Relaxed structures: BaSrRu2O6

Shear strain was applied to BaSrRu2O6 between [001] and [100]. The strain is the decrease of the right angle between them, in hundredths of a radian. Indices refer to the conventional cell of the ordered crystal (Imm2). Only the atoms relaxed in the strained cells.

BaSrRu2O6 (Imm2), +2.25% shear strain between [001] and [100], spin-polarized, relaxed in PBE (VASP):
{"group": "Cm", "cell": {"a": 7.947, "b": 7.997, "c": 5.663, "beta": 134.14}, "sites": [["Ba", "2a", 0.0006, 0, 0.9997], ["O", "2a", 0.0568, 0, 0.547], ["O", "2a", 0.4664, 0, 0.4882], ["O", "4b", 0.2406, 0.2815, 0.4812], ["O", "4b", 0.244, 0.2677, 0.9997], ["Ru", "4b", 0.001, 0.2499, 0.5006], ["Sr", "2a", 0.0051, 0.5, 0.0023]]}

BaSrRu2O6 (Imm2), +4.5% shear strain between [001] and [100], spin-polarized, relaxed in PBE (VASP):
{"group": "Cm", "cell": {"a": 7.856, "b": 7.997, "c": 5.664, "beta": 133.49}, "sites": [["Ba", "2a", 0.0006, 0, 0.9993], ["O", "2a", 0.0552, 0, 0.5382], ["O", "2a", 0.4674, 0, 0.5017], ["O", "4b", 0.2401, 0.2855, 0.4801], ["O", "4b", 0.2457, 0.2617, 0.9993], ["Ru", "4b", 0.0007, 0.25, 0.5003], ["Sr", "2a", 0.0039, 0.5, 0.0015]]}

BaSrRu2O6 (Imm2), +6.75% shear strain between [001] and [100], spin-polarized, relaxed in PBE (VASP):
{"group": "Cm", "cell": {"a": 7.766, "b": 7.997, "c": 5.666, "beta": 132.85}, "sites": [["Ba", "2a", 0.4999, 0.5, 0.999], ["O", "2a", 0.0514, 0, 0.5268], ["O", "2a", 0.47, 0, 0.515], ["O", "4b", 0.2398, 0.2888, 0.4796], ["O", "4b", 0.2486, 0.2535, 0.9989], ["Ru", "4b", 0.0003, 0.25, 0.5003], ["Sr", "2a", 0.0013, 0.5, 0.0016]]}
